Relaxed structures: Y2TiPd9

One point defect at a time was put into Y2TiPd9: Pd vacancy (site 2 of 4); Y interstitial. The perfect cell has 24 atoms. Its lattice was held, and the atoms relaxed.

Y2TiPd9 (P4/mmm), relaxed in r2SCAN:
{"group": "P4/mmm", "cell": {"a": 4.028, "c": 12.085}, "sites": [["Pd", "1c", 0.5, 0.5, 0], ["Pd", "2e", 0, 0.5, 0.5], ["Pd", "2h", 0.5, 0.5, 0.3263], ["Pd", "4i", 0, 0.5, 0.1519], ["Ti", "1a", 0, 0, 0], ["Y", "2g", 0, 0, 0.3293]]}

Y2TiPd9 (P4/mmm), relaxed in PBEsol:
{"group": "P4/mmm", "cell": {"a": 3.995, "c": 11.976}, "sites": [["Pd", "1c", 0.5, 0.5, 0], ["Pd", "2e", 0, 0.5, 0.5], ["Pd", "2h", 0.5, 0.5, 0.3266], ["Pd", "4i", 0, 0.5, 0.1526], ["Ti", "1a", 0, 0, 0], ["Y", "2g", 0, 0, 0.3296]]}

A neutral Pd vacancy (site 2 of 4) in Y2TiPd9 (P4/mmm), 24-atom cell, relaxed in r2SCAN:
{"group": "Fmmm", "cell": {"a": 8.057, "b": 8.057, "c": 24.171}, "sites": [["Pd", "4b", 0, 0, 0.5], ["Pd", "8c", 0, 0.25, 0.25], ["Pd", "8e", 0.25, 0.25, 0], ["Pd", "8i", 0, 0, 0.1735], ["Pd", "8i", 0, 0, 0.3263], ["Pd", "16j", 0.25, 0.25, 0.1733], ["Pd", "16m", 0, 0.2436, 0.4134], ["Ti", "8d", 0.25, 0, 0.25], ["Y", "16n", 0.2415, 0, 0.0838]]}

A neutral Pd vacancy (site 2 of 4) in Y2TiPd9 (P4/mmm), 24-atom cell, relaxed in PBEsol:
{"group": "Fmmm", "cell": {"a": 7.991, "b": 7.991, "c": 23.952}, "sites": [["Pd", "4b", 0, 0, 0.5], ["Pd", "8c", 0, 0.25, 0.25], ["Pd", "8e", 0.25, 0.25, 0], ["Pd", "8i", 0, 0, 0.1731], ["Pd", "8i", 0, 0, 0.3268], ["Pd", "16j", 0.25, 0.25, 0.1729], ["Pd", "16m", 0, 0.2428, 0.4135], ["Ti", "8d", 0.25, 0, 0.25], ["Y", "16n", 0.2405, 0, 0.0834]]}

A neutral Y interstitial in Y2TiPd9 (P4/mmm), 24-atom cell, relaxed in r2SCAN (doubtful: the cell's symmetry or starting geometry may have kept it from a lower structure):
25
Lattice="-4.0285 4.0285 0 -4.0285 -4.0285 0 0 -4.0285 12.0854" pbc="T T T"
Ti -4.028 0.334 0.139
Ti -4.028 3.695 0.139
Pd -5.725 2.014 0.301
Pd -2.332 2.014 0.301
Pd -6.043 0 2.146
Pd -2.014 0 2.146
Y -4.028 -2.014 2.244
Pd -4.028 2.014 2.302
Pd -5.981 -2.014 4.251
Pd -2.076 -2.014 4.251
Y -4.028 -4.2 4.379
Y -4.028 0.171 4.379
Pd -4.028 -2.014 6.116
Pd -6.043 -4.028 6.225
Pd -2.014 -4.028 6.225
Pd -4.028 -6.043 6.36
Y -4.028 -3.883 8.169
Pd -5.921 -2.014 8.154
Pd -2.136 -2.014 8.154
Y -4.028 -0.145 8.169
Pd -4.028 -6.043 9.464
Pd -4.028 -2.014 10.266
Pd -6.043 -4.028 10.427
Pd -2.014 -4.028 10.427
Pd -4.028 -6.043 11.758

A neutral Y interstitial in Y2TiPd9 (P4/mmm), 24-atom cell, relaxed in PBEsol (doubtful: the cell's symmetry or starting geometry may have kept it from a lower structure):
25
Lattice="-3.9953 3.9953 0 -3.9953 -3.9953 0 0 -3.9953 11.9759" pbc="T T T"
Ti -3.995 0.324 0.153
Ti -3.995 3.672 0.153
Pd -5.682 1.998 0.302
Pd -2.308 1.998 0.302
Pd -5.993 0 2.132
Pd -1.998 0 2.132
Y -3.995 -1.998 2.228
Pd -3.995 1.998 2.283
Pd -5.943 -1.998 4.213
Pd -2.047 -1.998 4.213
Y -3.995 -4.153 4.333
Y -3.995 0.157 4.333
Pd -3.995 -1.998 6.06
Pd -5.993 -3.995 6.165
Pd -1.998 -3.995 6.165
Pd -3.995 -5.993 6.295
Y -3.995 -3.851 8.091
Pd -5.871 -1.998 8.078
Pd -2.12 -1.998 8.078
Y -3.995 -0.144 8.091
Pd -3.995 -5.993 9.373
Pd -3.995 -1.998 10.178
Pd -5.993 -3.995 10.327
Pd -1.998 -3.995 10.327
Pd -3.995 -5.993 11.646
